Relaxed structures: HfZrCN

In HfZrCN, every Zr atom was replaced by Ti, Nb or Ta. Each began in the structure of HfZrCN, and the atoms and the lattice relaxed within its symmetry.

HfTiCN (P3m1), relaxed in PBEsol:
{"group": "P3m1", "cell": {"a": 3.075, "c": 5.269}, "sites": [["C", "1a", 0, 0, 0.0132], ["Hf", "1c", "2/3", "1/3", 0.7525], ["N", "1a", 0, 0, 0.4889], ["Ti", "1b", "1/3", "2/3", 0.2454]]}

HfTaCN (P3m1), held on the lattice of HfZrCN, relaxed in PBEsol:
{"group": "P3m1", "cell": {"a": 3.189, "c": 5.481}, "sites": [["C", "1a", 0, 0, 0.0091], ["Hf", "1c", "2/3", "1/3", 0.758], ["N", "1a", 0, 0, 0.4914], ["Ta", "1b", "1/3", "2/3", 0.2416]]}

HfTaCN (P3m1), held on the lattice of HfZrCN, relaxed in r2SCAN:
{"group": "P3m1", "cell": {"a": 3.209, "c": 5.533}, "sites": [["C", "1a", 0, 0, 0.0085], ["Hf", "1c", "2/3", "1/3", 0.7595], ["N", "1a", 0, 0, 0.4925], ["Ta", "1b", "1/3", "2/3", 0.2395]]}
